Relaxed structures: Li2FeNiO4

Biaxial strain was applied to Li2FeNiO4 in the (110) plane. Positive strain is tensile. The atoms and the rest of the lattice relaxed, so that the only stress is the imposed one.

Li2FeNiO4 (I-4m2), -1.6% biaxial strain in the (110) plane, spin-polarized, relaxed in PBEsol (VASP):
{"group": "F222", "cell": {"a": 5.575, "b": 5.718, "c": 7.992}, "sites": [["Fe", "4c", 0.25, 0.25, 0.25], ["Li", "4b", 0, 0, 0.5], ["Li", "4d", 0.25, 0.25, 0.75], ["Ni", "4a", 0, 0, 0], ["O", "8g", 0, 0, 0.2369], ["O", "8h", 0.25, 0.25, 0.0178]]}

Li2FeNiO4 (I-4m2), -0.8% biaxial strain in the (110) plane, spin-polarized, relaxed in PBEsol (VASP):
{"group": "F222", "cell": {"a": 5.62, "b": 5.69, "c": 8.057}, "sites": [["Fe", "4c", 0.25, 0.25, 0.25], ["Li", "4b", 0, 0, 0.5], ["Li", "4d", 0.25, 0.25, 0.75], ["Ni", "4a", 0, 0, 0], ["O", "8g", 0, 0, 0.2356], ["O", "8h", 0.25, 0.25, 0.0192]]}

Li2FeNiO4 (I-4m2), +0.8% biaxial strain in the (110) plane, spin-polarized, relaxed in PBEsol (VASP):
{"group": "F222", "cell": {"a": 5.642, "b": 5.71, "c": 8.187}, "sites": [["Fe", "4d", 0.25, 0.25, 0.75], ["Li", "4b", 0, 0, 0.5], ["Li", "4c", 0.25, 0.25, 0.25], ["Ni", "4a", 0, 0, 0], ["O", "8g", 0, 0, 0.233], ["O", "8h", 0.25, 0.25, 0.5219]]}

Li2FeNiO4 (I-4m2), +1.6% biaxial strain in the (110) plane, spin-polarized, relaxed in PBEsol (VASP):
{"group": "F222", "cell": {"a": 5.619, "b": 5.756, "c": 8.252}, "sites": [["Fe", "4d", 0.25, 0.25, 0.75], ["Li", "4b", 0, 0, 0.5], ["Li", "4c", 0.25, 0.25, 0.25], ["Ni", "4a", 0, 0, 0], ["O", "8g", 0, 0, 0.2316], ["O", "8h", 0.25, 0.25, 0.5232]]}

Li2FeNiO4 (I-4m2), +1.6% biaxial strain in the (110) plane, other dimensions held, spin-polarized, relaxed in PBEsol (VASP):
{"group": "F222", "cell": {"a": 5.665, "b": 5.756, "c": 8.252}, "sites": [["Fe", "4d", 0.25, 0.25, 0.75], ["Li", "4b", 0, 0, 0.5], ["Li", "4c", 0.25, 0.25, 0.25], ["Ni", "4a", 0, 0, 0], ["O", "8g", 0, 0, 0.2313], ["O", "8h", 0.25, 0.25, 0.5233]]}
